Relaxed structures: Sr2AuCu3Sn4

One point defect at a time was put into Sr2AuCu3Sn4: Sr vacancy; Sn vacancy (site 1 of 3). The perfect cell has 30 atoms. Its lattice was held, and the atoms relaxed.

Sr2AuCu3Sn4 (P-4m2), relaxed in r2SCAN:
{"group": "P-4m2", "cell": {"a": 4.594, "c": 10.81}, "sites": [["Au", "1b", 0.5, 0.5, 0], ["Cu", "1a", 0, 0, 0], ["Cu", "2g", 0, 0.5, 0.3717], ["Sn", "1c", 0.5, 0.5, 0.5], ["Sn", "1d", 0, 0, 0.5], ["Sn", "2g", 0, 0.5, 0.1336], ["Sr", "2g", 0, 0.5, 0.7567]]}

Sr2AuCu3Sn4 (P-4m2), relaxed in PBEsol:
{"group": "P-4m2", "cell": {"a": 4.556, "c": 10.708}, "sites": [["Au", "1b", 0.5, 0.5, 0], ["Cu", "1a", 0, 0, 0], ["Cu", "2g", 0, 0.5, 0.3718], ["Sn", "1c", 0.5, 0.5, 0.5], ["Sn", "1d", 0, 0, 0.5], ["Sn", "2g", 0, 0.5, 0.1343], ["Sr", "2g", 0, 0.5, 0.7566]]}

A neutral Sr vacancy in Sr2AuCu3Sn4 (P-4m2), 30-atom cell, relaxed in r2SCAN:
29
Lattice="4.5944 4.5944 0 -9.1888 4.5944 0 0 0 10.81" pbc="T T T"
Au -2.297 6.892 0.049
Sn -2.146 4.482 1.375
Sn -7.042 4.707 1.375
Sn 2.297 4.594 1.64
Sr -4.619 2.345 2.625
Sr -4.57 6.844 2.625
Cu -6.87 4.58 3.967
Cu -2.318 4.608 3.967
Cu 2.297 4.594 4.157
Sn 0.037 0.042 5.366
Sn -2.259 2.331 5.382
Sn 2.259 2.263 5.382
Sn -4.594 4.594 5.393
Sn -0.037 4.553 5.366
Sn -2.297 6.892 5.378
Cu -4.597 6.903 6.759
Cu 0.003 6.881 6.759
Cu 0 2.297 6.89
Sr 2.297 4.594 8.12
Sr -6.913 4.616 8.195
Sr -2.276 4.572 8.195
Sn -4.638 2.338 9.334
Sn -4.551 6.851 9.334
Sn 0 2.297 9.512
Au -2.389 2.132 10.802
Au 2.389 2.462 10.802
Cu 4.423 4.514 10.798
Cu -4.594 4.594 10.794
Cu 0.172 4.675 10.798

A neutral Sr vacancy in Sr2AuCu3Sn4 (P-4m2), 30-atom cell, relaxed in PBEsol:
29
Lattice="4.5564 4.5564 0 -9.1127 4.5564 0 0 0 10.7076" pbc="T T T"
Cu -4.556 4.556 0.001
Au -2.278 6.835 0.061
Sn -2.108 4.428 1.355
Sn -7.004 4.684 1.355
Sn 2.278 4.556 1.657
Sr -4.587 2.334 2.595
Sr -4.526 6.778 2.595
Cu -6.808 4.539 3.918
Cu -2.305 4.574 3.918
Cu 2.278 4.556 4.142
Sn -2.247 2.318 5.333
Sn -0.043 4.522 5.317
Sn -9.07 4.591 5.317
Sn -4.556 4.556 5.344
Sn -6.866 6.795 5.333
Sn -2.278 6.835 5.326
Cu -4.555 6.843 6.698
Cu -0.001 6.826 6.698
Cu 0 2.278 6.822
Sr 2.278 4.556 8.03
Sr -2.256 4.533 8.123
Sr -6.857 4.579 8.123
Sn -4.605 2.327 9.242
Sn -4.508 6.786 9.242
Sn 0 2.278 9.41
Au -2.367 2.094 10.695
Au 2.367 2.463 10.695
Cu 4.364 4.477 10.686
Cu 0.192 4.636 10.686

A neutral Sn vacancy (site 1 of 3) in Sr2AuCu3Sn4 (P-4m2), 30-atom cell, relaxed in r2SCAN:
{"group": "C222", "cell": {"a": 6.497, "b": 19.492, "c": 10.81}, "sites": [["Au", "2b", 0, 0.5, 0], ["Au", "4g", 0, 0.1632, 0], ["Cu", "2a", 0, 0, 0], ["Cu", "4g", 0, 0.3367, 0], ["Cu", "4k", 0.25, 0.25, 0.3702], ["Cu", "8l", 0.2372, 0.0857, 0.6237], ["Sn", "2d", 0, 0, 0.5], ["Sn", "4h", 0, 0.1726, 0.5], ["Sn", "4h", 0, 0.3377, 0.5], ["Sn", "4k", 0.25, 0.25, 0.1295], ["Sn", "8l", 0.2492, 0.4178, 0.8619], ["Sr", "4k", 0.25, 0.25, 0.7599], ["Sr", "8l", 0.2499, 0.417, 0.2501]]}

A neutral Sn vacancy (site 1 of 3) in Sr2AuCu3Sn4 (P-4m2), 30-atom cell, relaxed in PBEsol:
{"group": "C222", "cell": {"a": 6.444, "b": 19.331, "c": 10.708}, "sites": [["Au", "2b", 0, 0.5, 0], ["Au", "4g", 0, 0.1628, 0], ["Cu", "2a", 0, 0, 0], ["Cu", "4g", 0, 0.3371, 0], ["Cu", "4k", 0.25, 0.25, 0.37], ["Cu", "8l", 0.24, 0.0848, 0.623], ["Sn", "2d", 0, 0, 0.5], ["Sn", "4h", 0, 0.1719, 0.5], ["Sn", "4h", 0, 0.3375, 0.5], ["Sn", "4k", 0.25, 0.25, 0.1296], ["Sn", "8l", 0.2491, 0.418, 0.8609], ["Sr", "4k", 0.25, 0.25, 0.7599], ["Sr", "8l", 0.25, 0.0831, 0.2498]]}
